Trigonal Sn6PAs3 from first principles

Sn6PAs3 was built from Cd6PAs3 (R-3m; itself made from Cd3As2 by substitution) by replacing Cd by Sn.

How was it computed?
Structure relaxed by PBEsol in the program VASP. Relaxed separately: r2SCAN (our DFT code) and PBE (our DFT code).

Computing times, on virtual CPUs of a shared Intel Xeon (Granite Rapids) server
Method | k-points | One run
PBEsol (VASP) | 5×5×5 | not given
PBE (our DFT code) | 5×5×5 | 54 s on 1 CPU
r2SCAN (our DFT code) | 5×5×5 | 1.9 min on 1 CPU
HSEsol (our DFT code) | 3×3×3 | 6.7 min on 2 CPUs
One run is the wall time to compute the 10-atom cell from scratch, at fixed geometry with those k-points, plus any analysis of its bands, orbitals and charges, which differs between methods.

A machine-learned potential finds that this structure, once disturbed, distorts and gains at least 91 meV per atom. The density of states is a broadened average over interpolated bands, and can be 20% or more from the value at the Fermi level itself. The orbitals' densities at the program's own Fermi level add up to more than the PBEsol density of states. Two such values in three are over 10% too low, and some by half. The formation energy's elemental references include orthorhombic P.

Where are the atoms?
The crystal is trigonal (R-3m). Its primitive cell in fractional coordinates:
a, b, c = 6.649, 6.649, 6.649 Å; α, β, γ = 89.31°, 89.31°, 89.31°
P 0.5 0.5 0.5
As 0 0.5 0
As 0.5 0 0
As 0 0 0.5
Sn 0.2527 0.2527 0.7389
Sn 0.2527 0.7389 0.2527
Sn 0.7473 0.7473 0.2611
Sn 0.7473 0.2611 0.7473
Sn 0.2611 0.7473 0.7473
Sn 0.7389 0.2527 0.2527

What does the calculation predict?
Formation energy (eV/atom): PBEsol gives 0.183, r2SCAN gives 0.281, PBE gives 0.172
Volume per atom (Å³): PBEsol gives 29.39, r2SCAN gives 30.09, PBE gives 30.91
Density of states at E_F (states/eV per atom): PBEsol gives 0.28, r2SCAN gives 0.25, PBE gives 0.26

It has no band gap in PBEsol, and the states at the Fermi level are mainly Sn p and As p. With 7×7×7 k-points in place of 5×5×5, PBEsol gives a density of states at E_F of 0.34 states/eV per atom. The machine-learned potential PET-OMAD-S has no result, as it relaxes the crystal to another structure.

What is known of its stability?
In PBEsol it is unstable against its elements.